Relaxed structures: SiSn

In SiSn, every Sn atom was replaced by C or Ge. Each began in the structure of SiSn, and the atoms and the lattice relaxed within its symmetry.

SiSn (I-4), relaxed in r2SCAN (VASP):
{"group": "I-4", "cell": {"a": 9.461, "c": 5.995}, "sites": [["Si", "2a", 0, 0, 0], ["Si", "8g", 0.0931, 0.8162, 0.7703], ["Sn", "2c", 0, 0.5, 0.25], ["Sn", "8g", 0.1072, 0.2844, 0.5182]]}

SiSn (I-4), relaxed in MS2 (GPAW):
{"group": "I-4", "cell": {"a": 9.433, "c": 5.979}, "sites": [["Si", "2c", 0, 0.5, 0.25], ["Si", "8g", 0.093, 0.3162, 0.0206], ["Sn", "2b", 0, 0, 0.5], ["Sn", "8g", 0.107, 0.7848, 0.7677]]}

SiC (I-4), relaxed in r2SCAN (VASP):
{"group": "I-4", "cell": {"a": 6.968, "c": 4.439}, "sites": [["C", "2b", 0, 0, 0.5], ["C", "8g", 0.0828, 0.828, 0.716], ["Si", "2c", 0, 0.5, 0.25], ["Si", "8g", 0.1149, 0.2682, 0.9666]]}

SiC (I-4), relaxed in PBEsol (GPAW):
{"group": "I-4", "cell": {"a": 6.947, "c": 4.441}, "sites": [["C", "2b", 0, 0, 0.5], ["C", "8g", 0.0815, 0.8304, 0.7123], ["Si", "2c", 0, 0.5, 0.25], ["Si", "8g", 0.1167, 0.2663, 0.9648]]}

SiC (I-4), relaxed in MS2 (GPAW):
{"group": "I-4", "cell": {"a": 6.956, "c": 4.435}, "sites": [["C", "2a", 0, 0, 0], ["C", "8g", 0.082, 0.8295, 0.2135], ["Si", "2d", 0, 0.5, 0.75], ["Si", "8g", 0.1155, 0.2674, 0.4659]]}

SiGe (I-4), relaxed in r2SCAN (VASP):
{"group": "I-4", "cell": {"a": 8.771, "c": 5.547}, "sites": [["Ge", "2a", 0, 0, 0], ["Ge", "8g", 0.1018, 0.7962, 0.2549], ["Si", "2d", 0, 0.5, 0.75], ["Si", "8g", 0.0985, 0.3035, 0.5042]]}

SiGe (I-4), relaxed in PBEsol (GPAW):
{"group": "I-4", "cell": {"a": 8.785, "c": 5.557}, "sites": [["Ge", "2b", 0, 0, 0.5], ["Ge", "8g", 0.1017, 0.7961, 0.7548], ["Si", "2c", 0, 0.5, 0.25], ["Si", "8g", 0.0984, 0.3038, 0.0047]]}

SiGe (I-4), relaxed in MS2 (GPAW):
{"group": "I-4", "cell": {"a": 8.775, "c": 5.551}, "sites": [["Ge", "2c", 0, 0.5, 0.25], ["Ge", "8g", 0.1017, 0.2962, 0.5046], ["Si", "2a", 0, 0, 0], ["Si", "8g", 0.0984, 0.8038, 0.7549]]}

SiGe (I-4), held on the lattice of SiSn, relaxed in r2SCAN (VASP):
{"group": "I-4", "cell": {"a": 9.461, "c": 5.995}, "sites": [["Ge", "2c", 0, 0.5, 0.25], ["Ge", "8g", 0.1021, 0.2958, 0.5045], ["Si", "2a", 0, 0, 0], ["Si", "8g", 0.098, 0.8042, 0.7545]]}

SiGe (I-4), held on the lattice of SiSn, relaxed in PBEsol (GPAW):
{"group": "I-4", "cell": {"a": 9.425, "c": 5.974}, "sites": [["Ge", "2b", 0, 0, 0.5], ["Ge", "8g", 0.102, 0.7958, 0.7545], ["Si", "2c", 0, 0.5, 0.25], ["Si", "8g", 0.098, 0.3043, 0.0048]]}

SiGe (I-4), held on the lattice of SiSn, relaxed in MS2 (GPAW):
{"group": "I-4", "cell": {"a": 9.433, "c": 5.979}, "sites": [["Ge", "2b", 0, 0, 0.5], ["Ge", "8g", 0.1019, 0.7959, 0.7544], ["Si", "2c", 0, 0.5, 0.25], ["Si", "8g", 0.098, 0.3044, 0.0051]]}
